Orthorhombic IrGa2 from first principles

IrGa2 was modelled from IrAl2 (Immm) by replacing Al by Ga.

Our DFT code relaxed the cell in r2SCAN, with our DFT code's soft PAW datasets, plane waves to 500 eV, Gaussian smearing of 0.1 eV. A copy was also relaxed with PBEsol (our DFT code).

Computing times, on virtual CPUs of a shared AMD EPYC server
Method | k-points | One run
r2SCAN (our DFT code) | 12×12×12 | 38 s on 1 CPU
PBEsol (our DFT code) | 12×12×12 | 21 s on 1 CPU
r2SCAN+SOC (our DFT code) | 12×12×12 | 68 s on 1 CPU
r2SCAN-L (VASP) | 12×12×12 | not given
HSE06 (our DFT code) | 10×10×10 | 29 s on 4 CPUs
One run is the wall time to compute the 3-atom cell from scratch, at fixed geometry with those k-points, plus any analysis of its bands, orbitals and charges, which differs between methods.

The plasma energy is the unscreened one, from the bands' slopes on the Fermi surface, which was sampled on a fine grid of its own, and not on the k-mesh. It is not the plasmon's energy, which is shifted by transitions between bands. Among metals that have been measured, Drude fits to optical data mostly come within 10% of such values for simple and noble metals. They are up to about 40% lower for transition metals and their compounds, and lower still for strongly correlated ones. The mean over directions is a root mean square. Spin-orbit coupling can matter with Ir: in tests on metals with 5d elements, it lowered the plasma energy by 5% typically and 17% at most. The resistivity is only the part that phonons cause in a perfect, ordered crystal, by the Boltzmann equation with harmonic phonons and no thermal expansion. In tests, half of 74 compounds measured 1.1 to 2 times r2SCAN's value, or 1.2 to 2.1 times PBEsol's, in part from their defects. A quarter measured more, carbides often several times as much, and a few about a third less than was computed. Spin-orbit coupling is left out, and can matter with Ir: in tests with Ta, W, Re, Ir and Pt, leaving it out put the resistivity 4 to 36% low. The mean over directions is the inverse of the mean conductivity, and is near a polycrystal's value.

The crystal is orthorhombic (Immm). Its primitive cell in extended XYZ format, in Å:
3
Lattice="-2.9641 0 0 0 3.6393 0 1.482 -1.8197 -3.9738" pbc="T T T"
Ga -1.482 1.82 -1.295
Ga 0 0 -2.678
Ir 0 0 0

Method | Formation energy (eV/atom) | Volume per atom (Å³) | Resistivity from phonons at 300 K (mean over directions), in μΩ cm | Drude plasma energy (mean over directions), in eV
r2SCAN | −0.375 | 14.29 | n/a | 5.04
PBEsol | −0.371 | 14.18 | 27.7 | 4.96

It has no band gap in r2SCAN. It has none in HSE06 either.

At 0 K, PBEsol finds no imaginary vibration in a supercell of 375 atoms, though the machine-learned potential MACE-MPA-0 finds it unstable, with imaginary vibration in a supercell of 48 atoms (down to 42i cm⁻¹).